Relaxed structures: SrZrO3

In SrZrO3 at 7.5 GPa, every Zr atom was replaced by Ti or Sn. Each began in the structure of SrZrO3, and the atoms and the lattice relaxed at 7.5 GPa within its symmetry.

SrZrO3 (Pm-3m), at 7.5 GPa, relaxed in PW91 (GPAW):
{"group": "Pm-3m", "cell": {"a": 4.099}, "sites": [["O", "3d", 0, 0, 0.5], ["Sr", "1b", 0.5, 0.5, 0.5], ["Zr", "1a", 0, 0, 0]]}

SrTiO3 (Pm-3m), at 7.5 GPa, relaxed in PBE (VASP):
{"group": "Pm-3m", "cell": {"a": 3.888}, "sites": [["O", "3d", 0, 0, 0.5], ["Sr", "1b", 0.5, 0.5, 0.5], ["Ti", "1a", 0, 0, 0]]}

SrTiO3 (Pm-3m), at 7.5 GPa, relaxed in PW91 (GPAW):
{"group": "Pm-3m", "cell": {"a": 3.885}, "sites": [["O", "3d", 0, 0, 0.5], ["Sr", "1b", 0.5, 0.5, 0.5], ["Ti", "1a", 0, 0, 0]]}

SrTiO3 (Pm-3m), at 7.5 GPa, relaxed in PBEsol (SIESTA):
{"group": "Pm-3m", "cell": {"a": 3.85}, "sites": [["O", "3d", 0, 0, 0.5], ["Sr", "1b", 0.5, 0.5, 0.5], ["Ti", "1a", 0, 0, 0]]}

SrSnO3 (Pm-3m), at 7.5 GPa, relaxed in PBE (VASP):
{"group": "Pm-3m", "cell": {"a": 4.048}, "sites": [["O", "3d", 0, 0, 0.5], ["Sn", "1a", 0, 0, 0], ["Sr", "1b", 0.5, 0.5, 0.5]]}

SrSnO3 (Pm-3m), at 7.5 GPa, relaxed in PW91 (GPAW):
{"group": "Pm-3m", "cell": {"a": 4.033}, "sites": [["O", "3d", 0, 0, 0.5], ["Sn", "1a", 0, 0, 0], ["Sr", "1b", 0.5, 0.5, 0.5]]}

SrSnO3 (Pm-3m), at 7.5 GPa, relaxed in PBEsol (SIESTA):
{"group": "Pm-3m", "cell": {"a": 4.026}, "sites": [["O", "3d", 0, 0, 0.5], ["Sn", "1a", 0, 0, 0], ["Sr", "1b", 0.5, 0.5, 0.5]]}
